Computed properties of Cu2ZnHfS4 (Pmn21)

Cu2ZnHfS4 was derived from Cu2ZnSnS4 (Pmn21) by replacing Sn by Hf.

HSE06: hybrid DFT (VASP), gave the structure
r2SCAN: meta-GGA DFT (VASP), relaxed for itself
PET-OMat-S+D3(BJ): machine-learned potential, relaxed for itself

Computing times, on virtual CPUs of a shared Intel Xeon server
Method | k-points | One run
HSE06 (VASP) | 2×3×3 | 13 min on 16 CPUs
r2SCAN (VASP) | 3×4×4 | 3.9 min on 8 CPUs
LAK (VASP) | 3×4×4 | 14 min on 2 CPUs
CAM-B3LYP (VASP) | 2×2×2 | 5.8 min on 12 CPUs
PET-OMat-S+D3(BJ) | n/a | under 1 s on 1 CPU
One run is the wall time to compute the 16-atom cell from scratch, at fixed geometry with those k-points, plus any analysis of its bands, orbitals and charges, which differs between methods. Semilocal runs correct the energies, forces and stresses of HSE06 (VASP) for a coarse k-mesh, and a single run's time leaves them out.

The formation energy's elemental references include the S8 molecule. The HSE06 k-mesh is coarse, which can put its gap about 0.05 eV off.

The crystal is orthorhombic (Pmn21). Its primitive cell in POSCAR format:
Cu2ZnHfS4
1.0
7.7357 0 0
0 6.6179 0
0 0 6.3152
S Cu Zn Hf
8 4 2 2
Direct
0 0.6699 0.1308
0.5 0.3301 0.6308
0 0.3346 0.6265
0.5 0.6654 0.1265
0.2455 0.8427 0.6298
0.2545 0.1573 0.1298
0.7545 0.8427 0.6298
0.7455 0.1573 0.1298
0.2501 0.8241 0.9979
0.2499 0.1759 0.4979
0.7499 0.8241 0.9979
0.7501 0.1759 0.4979
0 0.671 0.5045
0.5 0.329 0.0045
0 0.3288 0.0062
0.5 0.6712 0.5062

Property | Method and value
Band gap (eV) | HSE06 gives 2.62, r2SCAN gives 1.70
Formation energy (eV/atom) | HSE06 gives −0.937, r2SCAN gives −0.956, PET-OMat-S+D3(BJ) gives −0.832
Volume per atom (Å³) | HSE06 gives 20.21, r2SCAN gives 19.75, PET-OMat-S+D3(BJ) gives 19.35
Bulk modulus (GPa) | PET-OMat-S+D3(BJ) gives 81

In HSE06 the gap is direct. CAM-B3LYP typically makes a semiconductor's gap 2.5 eV too wide. The hybrid CAM-B3LYP in the program VASP disagrees on the band gap, giving 5.46 eV.

At 0 K, PET-OMat-S+D3(BJ) finds no imaginary vibration in a supercell of 64 atoms.